Relaxed structures: Fe3Pt2Pd3Ni4

In Fe3Pt2Pd3Ni4, one Pt atom in 4 was replaced by Mn, Co or Au. All runs used one cell of 24 atoms, in which the atoms and the lattice relaxed.

Mn substituting for Pt in Fe3Pt2Pd3Ni4 (P2/m), 1 in 4, spin-polarized, relaxed in PBEsol:
24
Lattice="-5.2458 3.6556 0.0142 -5.2458 -3.6556 0.0142 2.6015 0 7.8566" pbc="T T T"
Fe -7.887 0.005 0.032
Pd -5.281 0.027 0.045
Fe -2.641 -0.005 0.018
Pd -0.036 -0.027 0.031
Pt -6.639 -1.828 1.328
Ni -3.926 -1.828 1.31
Mn -6.636 1.828 1.334
Ni -3.971 1.828 1.377
Ni -7.915 0.005 2.566
Fe -5.204 -0.006 2.626
Ni -2.669 -0.005 2.551
Fe 0.041 0.006 2.612
Pd -6.558 -1.828 3.949
Pd -3.922 -1.828 3.929
Pd -6.544 1.828 3.899
Pd -3.936 1.828 3.945
Fe -7.914 0.004 5.284
Ni -5.191 0.001 5.304
Fe -2.668 -0.004 5.269
Ni 0.055 -0.001 5.289
Ni -3.939 -1.828 6.541
Pt -1.264 -1.828 6.554
Ni -3.968 1.828 6.553
Pt -1.271 1.828 6.56

Co substituting for Pt in Fe3Pt2Pd3Ni4 (P2/m), 1 in 4, spin-polarized, relaxed in PBEsol:
24
Lattice="-5.2361 3.6358 0.0431 -5.2361 -3.6358 0.0431 2.5533 0 7.8352" pbc="T T T"
Fe -2.597 -0.07 0.069
Pd -5.256 0.036 0.071
Fe -7.833 0.07 0.112
Pd -5.256 3.6 0.071
Ni -3.912 -1.818 1.344
Pt -6.631 -1.818 1.358
Co -6.621 1.818 1.361
Ni -3.967 1.818 1.392
Ni -7.92 0.019 2.606
Fe -5.255 0.034 2.626
Ni -2.684 -0.019 2.563
Fe -0.019 -0.034 2.583
Pd -3.964 -1.818 3.942
Pd -6.581 1.818 3.924
Pd -1.344 1.818 3.94
Pd -3.96 1.818 3.962
Fe -7.931 -0.001 5.321
Ni -5.212 0.005 5.331
Fe -2.695 0.001 5.278
Ni 0.024 -0.005 5.288
Pt -1.308 -1.818 6.543
Ni -3.956 -1.818 6.551
Ni -3.982 1.818 6.575
Pt -1.272 1.818 6.575

Au substituting for Pt in Fe3Pt2Pd3Ni4 (P2/m), 1 in 4, spin-polarized, relaxed in PBEsol:
24
Lattice="-5.2677 3.677 0.0174 -5.2677 -3.677 0.0174 2.6076 0 7.8914" pbc="T T T"
Pt -6.665 -1.839 1.344
Au -6.672 1.839 1.344
Ni -3.999 -1.839 1.365
Ni -3.955 1.839 1.353
Ni -7.996 -0.016 2.618
Ni -2.728 0.016 2.601
Fe 0.051 0.022 2.635
Fe -5.216 -0.022 2.652
Pd -6.595 -1.839 3.97
Pd -3.953 -1.839 3.967
Pd -6.59 1.839 3.986
Pd -3.965 1.839 3.957
Fe -7.957 0.002 5.305
Ni -5.211 -0.002 5.335
Fe -2.69 -0.002 5.288
Ni 0.057 0.002 5.317
Ni -3.951 1.839 6.54
Ni -3.96 -1.839 6.571
Pt -1.248 -1.839 6.598
Pt -1.277 1.839 6.578
Pd -2.66 -3.67 7.907
Fe -5.307 -0.034 7.897
Pd -2.66 -0.007 7.907
Fe -0.039 0.034 7.88
